Relaxed structures: ScTaO4

In strained ScTaO4, one Ta atom in 4 was replaced by Hf or W. All runs used one cell of 24 atoms, in which the atoms and the lattice normal to the strained plane relaxed.

Hf substituting for Ta in ScTaO4 (Cmmm), under -3% of biaxial strain in the (100) plane ({110} on the underlying tetragonal axes), 1 in 4, relaxed in PBEsol (VASP):
{"group": "Immm", "cell": {"a": 6.646, "b": 6.788, "c": 12.074}, "sites": [["Hf", "2c", 0, 0, 0.5], ["O", "4g", 0, 0.2901, 0], ["O", "4h", 0, 0.2986, 0.5], ["O", "8l", 0, 0.2897, 0.2488], ["O", "8m", 0.1923, 0, 0.1239], ["O", "8m", 0.1953, 0, 0.3696], ["Sc", "4j", 0, 0.5, 0.1253], ["Sc", "4j", 0, 0.5, 0.376], ["Ta", "2a", 0, 0, 0], ["Ta", "4i", 0, 0, 0.2505]]}

W substituting for Ta in ScTaO4 (Cmmm), under -3% of biaxial strain in the (100) plane ({110} on the underlying tetragonal axes), 1 in 4, spin-polarized, relaxed in PBEsol (VASP):
{"group": "Immm", "cell": {"a": 6.646, "b": 6.723, "c": 12.074}, "sites": [["O", "4g", 0, 0.291, 0], ["O", "4h", 0, 0.2826, 0.5], ["O", "8l", 0, 0.2915, 0.2511], ["O", "8m", 0.1924, 0, 0.1251], ["O", "8m", 0.1945, 0, 0.3758], ["Sc", "4j", 0, 0.5, 0.124], ["Sc", "4j", 0, 0.5, 0.373], ["Ta", "2a", 0, 0, 0], ["Ta", "4i", 0, 0, 0.2525], ["W", "2c", 0, 0, 0.5]]}
